Computed properties of Ba2PtGa (R3m)

The starting structure is a calculated one from the Alexandria database (agm005620841).

How was it computed?
Our DFT code relaxed the cell in r2SCAN, with our DFT code's soft PAW datasets, plane waves to 500 eV, Gaussian smearing of 0.1 eV. That geometry also served for the hybrid HSE06 (our DFT code). A copy was also relaxed with PBEsol (our DFT code) and the machine-learned potential PET-OMAD-S.

Computing times, on virtual CPUs of a shared AMD EPYC server
Method | k-points | One run
r2SCAN (our DFT code) | 10×10×10 | 2.5 min on 1 CPU
r2SCAN (VASP) | 10×10×10 | not given
PBEsol (our DFT code) | 10×10×10 | 95 s on 1 CPU
r2SCAN+D3(BJ)-ATM (our DFT code) | 10×10×10 | 1.7 min on 1 CPU
MVS (VASP) | 10×10×10 | not given
HISS (our DFT code) | 10×10×10 | 95 s on 16 CPUs
HSE06 (our DFT code) | 10×10×10 | 82 s on 16 CPUs
PET-OMAD-S | n/a | under 1 s on 1 CPU
One run is the wall time to compute the 4-atom cell from scratch, at fixed geometry with those k-points, plus any analysis of its bands, orbitals and charges, which differs between methods.

HSE06 tends to make a metal's bands too wide and its moments too large, so a GGA is often nearer to measurement. The density of states is a broadened average over interpolated bands, and can be 20% or more from the value at the Fermi level itself.

Where are the atoms?
The crystal is trigonal (R3m). Its primitive cell in fractional coordinates:
a, b, c = 4.517, 4.517, 9.226 Å; α, β, γ = 104.17°, 104.17°, 60°
Ga 0.2504 0.2504 0.7513
Ba 0.9968 0.9968 0.9904
Ba 0.8374 0.8374 0.5122
Pt 0.5838 0.5838 0.7513

What does the calculation predict?
Property | Method and value
Formation energy (eV/atom) | r2SCAN gives −0.712, PBEsol gives −0.638, PET-OMAD-S gives −0.607
Volume per atom (Å³) | r2SCAN gives 39.09, PBEsol gives 36.57, PET-OMAD-S gives 38.17
Bulk modulus (GPa) | PBEsol gives 18
Density of states at E_F (states/eV per atom) | r2SCAN gives 1.03, HSE06 gives 0.91, PBEsol gives 1.02
Shear modulus (GPa) | PBEsol gives 7
Debye temperature from elasticity (K) | PBEsol gives 105
Highest phonon at Γ (cm⁻¹) | PBEsol gives 177, PET-OMAD-S gives 170

It has no band gap in r2SCAN. It has none in HISS or HSE06 either.

What is known of its stability?
At 0 K, PBEsol finds no imaginary vibration at the zone centre, though PET-OMAD-S finds almost no stiffness against one strain.